Relaxed structures: ZrTiN2Cl2

Sheets with different numbers of (001) layers were taken from layered ZrTiN2Cl2, stacked as in the bulk. Indices refer to the conventional cell of the ordered crystal (Pmm2). Each sheet stands free in vacuum, and its atoms and in-plane lattice relaxed.

A sheet of ZrTiN2Cl2 (Pmm2), 1 layer, relaxed in PBE+D3(BJ) (VASP):
6
Lattice="3.3918 0 0 0 4.0229 0 0 0 18.4383" pbc="T T F"
Cl 1.696 2.011 6.49
Ti 0 2.011 8.302
N 0 0 8.716
N 1.696 2.011 9.402
Zr 1.696 0 9.993
Cl 0 0 11.957

A sheet of ZrTiN2Cl2 (Pmm2), 2 layers, relaxed in PBE+D3(BJ) (VASP):
12
Lattice="3.3922 0 0 0 4.0249 0 0 0 26.3601" pbc="T T F"
Cl 1.696 2.012 6.469
Ti 0 2.012 8.281
N 0 0 8.692
N 1.696 2.012 9.38
Zr 1.696 0 9.969
Cl 0 0 11.924
Cl 1.696 2.012 14.444
Ti 0 2.012 16.249
N 0 0 16.659
N 1.696 2.012 17.348
Zr 1.696 0 17.936
Cl 0 0 19.899

A sheet of ZrTiN2Cl2 (Pmm2), 3 layers, relaxed in PBE+D3(BJ) (VASP):
18
Lattice="3.3927 0 0 0 4.0262 0 0 0 34.2819" pbc="T T F"
Cl 1.696 2.013 6.475
Ti 0 2.013 8.287
N 0 0 8.697
N 1.696 2.013 9.386
Zr 1.696 0 9.973
Cl 0 0 11.928
Cl 1.696 2.013 14.425
Ti 0 2.013 16.229
N 0 0 16.635
N 1.696 2.013 17.327
Zr 1.696 0 17.912
Cl 0 0 19.866
Cl 1.696 2.013 22.362
Ti 0 2.013 24.166
N 0 0 24.575
N 1.696 2.013 25.265
Zr 1.696 0 25.852
Cl 0 0 27.815
